Relaxed structures: MgCO3

Hydrostatic pressure was applied to MgCO3. The atoms and the lattice relaxed at each pressure.

MgCO3 (R-3c), relaxed in optPBE-vdW (VASP):
{"group": "R-3c", "cell": {"a": 4.684, "c": 15.079}, "sites": [["C", "6a", 0, 0, 0.25], ["Mg", "6b", 0, 0, 0], ["O", "18e", 0, 0.2776, 0.25]]}

MgCO3 (R-3c), relaxed in r2SCAN+D4 (VASP):
{"group": "R-3c", "cell": {"a": 4.626, "c": 14.821}, "sites": [["C", "6a", 0, 0, 0.25], ["Mg", "6b", 0, 0, 0], ["O", "18e", 0, 0.2786, 0.25]]}

MgCO3 (R-3c), at 5 GPa, relaxed in r2SCAN (VASP):
{"group": "R-3c", "cell": {"a": 4.592, "c": 14.582}, "sites": [["C", "6a", 0, 0, 0.25], ["Mg", "6b", 0, 0, 0], ["O", "18e", 0, 0.28, 0.75]]}

MgCO3 (R-3c), at 5 GPa, relaxed in optPBE-vdW (VASP):
{"group": "R-3c", "cell": {"a": 4.637, "c": 14.742}, "sites": [["C", "6a", 0, 0, 0.25], ["Mg", "6b", 0, 0, 0], ["O", "18e", 0, 0.2796, 0.75]]}

MgCO3 (R-3c), at 5 GPa, relaxed in LDA (ABINIT):
{"group": "R-3c", "cell": {"a": 4.56, "c": 14.284}, "sites": [["C", "6a", 0, 0, 0.25], ["Mg", "6b", 0, 0, 0], ["O", "18e", 0, 0.2801, 0.25]]}

MgCO3 (R-3c), at 5 GPa, relaxed in r2SCAN+D4 (VASP):
{"group": "R-3c", "cell": {"a": 4.591, "c": 14.519}, "sites": [["C", "6a", 0, 0, 0.25], ["Mg", "6b", 0, 0, 0], ["O", "18e", 0, 0.28, 0.75]]}

MgCO3 (R-3c), at 10 GPa, relaxed in r2SCAN (VASP):
{"group": "R-3c", "cell": {"a": 4.557, "c": 14.326}, "sites": [["C", "6a", 0, 0, 0.25], ["Mg", "6b", 0, 0, 0], ["O", "18e", 0, 0.2814, 0.75]]}

MgCO3 (R-3c), at 10 GPa, relaxed in PBEsol (VASP):
{"group": "R-3c", "cell": {"a": 4.569, "c": 14.273}, "sites": [["C", "6a", 0, 0, 0.25], ["Mg", "6b", 0, 0, 0], ["O", "18e", 0, 0.2814, 0.75]]}

MgCO3 (R-3c), at 10 GPa, relaxed in optPBE-vdW (VASP):
{"group": "R-3c", "cell": {"a": 4.599, "c": 14.461}, "sites": [["C", "6a", 0, 0, 0.25], ["Mg", "6b", 0, 0, 0], ["O", "18e", 0, 0.2811, 0.75]]}

MgCO3 (R-3c), at 10 GPa, relaxed in LDA (ABINIT):
{"group": "R-3c", "cell": {"a": 4.527, "c": 14.03}, "sites": [["C", "6a", 0, 0, 0.25], ["Mg", "6b", 0, 0, 0], ["O", "18e", 0, 0.2814, 0.75]]}

MgCO3 (R-3c), at 10 GPa, relaxed in r2SCAN+D4 (VASP):
{"group": "R-3c", "cell": {"a": 4.554, "c": 14.263}, "sites": [["C", "6a", 0, 0, 0.25], ["Mg", "6b", 0, 0, 0], ["O", "18e", 0, 0.2815, 0.75]]}

MgCO3 (R-3c), at 15 GPa, relaxed in r2SCAN (VASP):
{"group": "R-3c", "cell": {"a": 4.526, "c": 14.101}, "sites": [["C", "6a", 0, 0, 0.25], ["Mg", "6b", 0, 0, 0], ["O", "18e", 0, 0.2826, 0.25]]}

MgCO3 (R-3c), at 15 GPa, relaxed in PBEsol (VASP):
{"group": "R-3c", "cell": {"a": 4.539, "c": 14.032}, "sites": [["C", "6a", 0, 0, 0.25], ["Mg", "6b", 0, 0, 0], ["O", "18e", 0, 0.2825, 0.25]]}

MgCO3 (R-3c), at 15 GPa, relaxed in optPBE-vdW (VASP):
{"group": "R-3c", "cell": {"a": 4.566, "c": 14.222}, "sites": [["C", "6a", 0, 0, 0.25], ["Mg", "6b", 0, 0, 0], ["O", "18e", 0, 0.2824, 0.75]]}

MgCO3 (R-3c), at 15 GPa, relaxed in LDA (ABINIT):
{"group": "R-3c", "cell": {"a": 4.499, "c": 13.811}, "sites": [["C", "6a", 0, 0, 0.25], ["Mg", "6b", 0, 0, 0], ["O", "18e", 0, 0.2825, 0.75]]}

MgCO3 (R-3c), at 15 GPa, relaxed in r2SCAN+D4 (VASP):
{"group": "R-3c", "cell": {"a": 4.52, "c": 14.044}, "sites": [["C", "6a", 0, 0, 0.25], ["Mg", "6b", 0, 0, 0], ["O", "18e", 0, 0.2829, 0.25]]}
